Orthorhombic VTaO4 from first principles

This crystal was modelled from VNbO4 (P21/m; itself made from VO2 by substitution) by replacing Nb by Ta.

The geometry is from PBEsol (VASP, 520 eV cutoff) under symmetry constraints. Single-point runs followed with r2SCAN (VASP). Values from the machine-learned potential MACE-MPA-0 follow a separate relaxation.

Computing times, on virtual CPUs of a shared Intel Xeon server
Method | k-points | One run
PBEsol (VASP) | 5×8×4 | 2.5 min on 8 CPUs
r2SCAN (VASP) | 5×8×4 | 11 min on 8 CPUs
HSE03 (VASP) | 3×5×2 | 18 min on 16 CPUs
MACE-MPA-0 | n/a | under 1 s on 1 CPU
One run is the wall time to compute the 12-atom cell from scratch, at fixed geometry with those k-points, plus any analysis of its bands, orbitals and charges, which differs between methods.

PBEsol often misses the gap of magnetic compounds like this one. The density of states is a broadened average over interpolated bands, and can be 20% or more from the value at the Fermi level itself. The spins were started parallel, and another order may lie lower.

data_VTaO4
_symmetry_space_group_name_H-M 'Pmma'
_symmetry_Int_Tables_number 51
_cell_length_a 3.884
_cell_length_b 6.14
_cell_length_c 8.946
_cell_angle_alpha 90
_cell_angle_beta 90
_cell_angle_gamma 90
loop_
_atom_site_label
_atom_site_fract_x
_atom_site_fract_y
_atom_site_fract_z
O1 0.25 0 0.0834
O2 0.25 0.243 0.734
O3 0.25 0.5 0.4136
V1 0.25 0.5 0.6189
Ta1 0.75 0 0.1503

Property | PBEsol | MACE-MPA-0 | r2SCAN
Formation energy (eV/atom) | −2.514 | n/a | n/a
Spin moment per atom (μB) | 0.33 | n/a | 0.33
Volume per atom (Å³) | 17.78 | 18.83 | n/a
Density of states within 0.4 eV of E_F (states/eV per atom) | 0.30 | n/a | 0.16

It has no band gap in PBEsol, and the states at the Fermi level are mainly V d.

A sample of this composition has been made, with a cell that fits P42/mnm (quoted by Hiroi, 2015).

At 0 K, MACE-MPA-0 finds a vibration that is very soft or unstable.